Relaxed structures: TiRh2

The outermost plane of Rh on both faces of a (010) film of TiRh2 was replaced by Co, Ni or Ir. The film has 24 atoms in its cell. They relaxed, at the in-plane lattice that an earlier step gave it.

A (010) film of TiRh2, about 8 Å thick, relaxed in PBEsol:
24
Lattice="7.7918 0 0 0 5.2508 0 0 0 19.1578" pbc="T T F"
Ti 7.039 1.037 6.531
Ti 4.648 3.662 6.531
Rh 1.669 0.215 6.572
Rh 4.378 0.945 6.584
Rh 2.227 2.84 6.572
Rh 7.31 3.571 6.584
Ti 3.01 1.622 8.526
Rh 5.629 2.438 8.492
Ti 0.886 4.247 8.526
Rh 6.058 5.063 8.492
Rh 0.463 1.677 8.621
Rh 3.433 4.302 8.621
Rh 4.359 0.949 10.537
Rh 7.329 3.574 10.537
Ti 6.906 1.004 10.631
Ti 4.782 3.629 10.631
Rh 1.733 0.187 10.665
Rh 2.163 2.813 10.665
Ti 3.143 1.588 12.627
Rh 0.482 1.68 12.573
Rh 5.565 2.411 12.586
Ti 0.753 4.214 12.627
Rh 3.414 4.306 12.573
Rh 6.123 5.036 12.586

A (010) film of TiRh2, about 8 Å thick, relaxed in r2SCAN:
24
Lattice="7.7918 0 0 0 5.2508 0 0 0 19.1578" pbc="T T F"
Rh 1.638 0.22 6.523
Rh 4.388 0.918 6.54
Ti 7.033 1.028 6.51
Rh 2.258 2.846 6.523
Rh 7.3 3.544 6.54
Ti 4.655 3.653 6.51
Ti 3.014 1.633 8.505
Rh 5.61 2.436 8.491
Ti 0.882 4.259 8.505
Rh 6.077 5.061 8.491
Rh 0.464 1.688 8.615
Rh 3.432 4.313 8.615
Rh 4.36 0.938 10.542
Rh 7.328 3.563 10.542
Rh 1.714 0.19 10.666
Ti 6.91 0.992 10.652
Rh 2.182 2.815 10.666
Ti 4.778 3.618 10.652
Ti 3.137 1.598 12.648
Rh 0.492 1.707 12.618
Rh 5.534 2.405 12.635
Ti 0.759 4.223 12.648
Rh 3.404 4.333 12.618
Rh 6.154 5.031 12.635

A (010) film of TiRh2, about 8 Å thick, with Co for the outermost Rh, spin-polarized, relaxed in PBEsol:
24
Lattice="7.7918 0 0 0 5.2508 0 0 0 19.0984" pbc="T T F"
Ti 7.346 0.971 6.498
Ti 4.342 3.596 6.498
Co 1.875 0.187 6.705
Co 2.021 2.812 6.705
Co 4.165 1.017 6.786
Co 7.522 3.643 6.786
Rh 5.655 2.452 8.24
Rh 6.032 5.078 8.24
Rh 0.488 1.689 8.602
Ti 2.973 1.677 8.591
Ti 0.923 4.302 8.591
Rh 3.408 4.314 8.602
Rh 4.384 0.936 10.496
Ti 6.869 0.949 10.508
Ti 4.819 3.574 10.508
Rh 7.303 3.562 10.496
Rh 1.759 0.173 10.858
Rh 2.136 2.798 10.858
Co 0.269 1.608 12.313
Co 3.627 4.234 12.313
Co 5.771 2.439 12.393
Co 5.917 5.064 12.393
Ti 3.45 1.655 12.6
Ti 0.446 4.28 12.6

A (010) film of TiRh2, about 8 Å thick, with Co for the outermost Rh, spin-polarized, relaxed in r2SCAN (doubtful):
24
Lattice="7.7918 0 0 0 5.2508 0 0 0 19.0984" pbc="T T F"
Ti 7.053 0.928 6.485
Ti 4.635 3.553 6.485
Co 1.956 0.193 6.572
Co 4.29 0.937 6.62
Co 1.94 2.818 6.572
Co 7.398 3.563 6.62
Rh 5.627 2.414 8.385
Rh 6.061 5.04 8.385
Rh 0.495 1.683 8.511
Ti 3.02 1.659 8.535
Ti 0.876 4.285 8.535
Rh 3.401 4.308 8.511
Rh 4.391 0.943 10.587
Ti 6.916 0.966 10.563
Ti 4.772 3.591 10.563
Rh 7.297 3.568 10.587
Rh 1.731 0.211 10.713
Rh 2.165 2.836 10.713
Co 0.394 1.688 12.478
Co 5.852 2.433 12.527
Co 3.502 4.313 12.478
Co 5.836 5.058 12.527
Ti 3.157 1.697 12.614
Ti 0.739 4.323 12.614

A (010) film of TiRh2, about 8 Å thick, with Ni for the outermost Rh, relaxed in PBEsol:
24
Lattice="7.7918 0 0 0 5.2508 0 0 0 19.0984" pbc="T T F"
Ti 7.221 0.983 6.556
Ti 4.467 3.608 6.556
Ni 1.858 0.145 6.661
Ni 4.283 0.984 6.746
Ni 2.037 2.77 6.661
Ni 7.405 3.609 6.746
Rh 5.636 2.457 8.346
Rh 6.052 5.082 8.346
Ti 2.964 1.643 8.524
Ti 0.932 4.269 8.524
Rh 0.476 1.672 8.61
Rh 3.42 4.297 8.61
Rh 4.371 0.954 10.488
Rh 7.316 3.579 10.488
Ti 6.86 0.982 10.575
Ti 4.828 3.607 10.575
Rh 1.74 0.168 10.753
Rh 2.156 2.794 10.753
Ni 0.387 1.641 12.352
Ni 5.754 2.481 12.437
Ni 3.509 4.267 12.352
Ni 5.933 5.106 12.437
Ti 3.325 1.642 12.543
Ti 0.571 4.268 12.543

A (010) film of TiRh2, about 8 Å thick, with Ni for the outermost Rh, relaxed in r2SCAN:
24
Lattice="7.7918 0 0 0 5.2508 0 0 0 19.0984" pbc="T T F"
Ti 7.286 0.988 6.521
Ti 4.402 3.613 6.521
Ni 1.863 0.056 6.605
Ni 2.033 2.682 6.605
Ni 4.226 0.991 6.726
Ni 7.462 3.616 6.726
Rh 5.632 2.47 8.276
Rh 6.056 5.096 8.276
Ti 2.943 1.643 8.529
Ti 0.953 4.268 8.529
Rh 0.474 1.661 8.617
Rh 3.422 4.286 8.617
Rh 4.37 0.965 10.481
Rh 7.318 3.59 10.481
Ti 6.839 0.983 10.569
Ti 4.849 3.608 10.569
Rh 1.736 0.155 10.823
Rh 2.16 2.781 10.823
Ni 0.33 1.635 12.372
Ni 3.566 4.26 12.372
Ni 5.759 2.569 12.493
Ni 5.928 5.194 12.493
Ti 3.39 1.637 12.577
Ti 0.506 4.263 12.577

A (010) film of TiRh2, about 8 Å thick, with Ir for the outermost Rh, relaxed in PBEsol:
24
Lattice="7.7918 0 0 0 5.2508 0 0 0 19.0984" pbc="T T F"
Ti 7.063 1.084 6.386
Ti 4.624 3.71 6.386
Ir 1.712 0.156 6.54
Ir 2.184 2.781 6.54
Ir 4.313 1.04 6.569
Ir 7.375 3.666 6.569
Rh 5.659 2.471 8.396
Rh 6.028 5.096 8.396
Ti 2.991 1.606 8.573
Rh 0.46 1.653 8.553
Ti 0.905 4.231 8.573
Rh 3.436 4.278 8.553
Rh 4.356 0.972 10.545
Ti 6.887 1.02 10.525
Ti 4.801 3.645 10.525
Rh 7.332 3.598 10.545
Rh 1.763 0.155 10.702
Rh 2.132 2.78 10.702
Ir 0.417 1.585 12.53
Ir 3.479 4.211 12.53
Ir 5.608 2.47 12.559
Ir 6.08 5.095 12.559
Ti 3.167 1.541 12.712
Ti 0.728 4.166 12.712

A (010) film of TiRh2, about 8 Å thick, with Ir for the outermost Rh, relaxed in r2SCAN:
24
Lattice="7.7918 0 0 0 5.2508 0 0 0 19.0984" pbc="T T F"
Ti 7.055 1.074 6.36
Ti 4.633 3.699 6.36
Ir 1.686 0.149 6.495
Ir 4.32 1.014 6.537
Ir 2.21 2.775 6.495
Ir 7.367 3.64 6.537
Rh 5.642 2.465 8.398
Rh 6.045 5.091 8.398
Ti 2.994 1.618 8.552
Rh 0.458 1.662 8.553
Ti 0.902 4.243 8.552
Rh 3.438 4.287 8.553
Rh 4.354 0.964 10.545
Ti 6.89 1.007 10.546
Ti 4.798 3.633 10.546
Rh 7.334 3.589 10.545
Rh 1.746 0.16 10.7
Rh 2.149 2.785 10.7
Ir 0.425 1.611 12.561
Ir 5.582 2.476 12.603
Ir 3.471 4.236 12.561
Ir 6.106 5.102 12.603
Ti 3.159 1.552 12.739
Ti 0.737 4.177 12.739
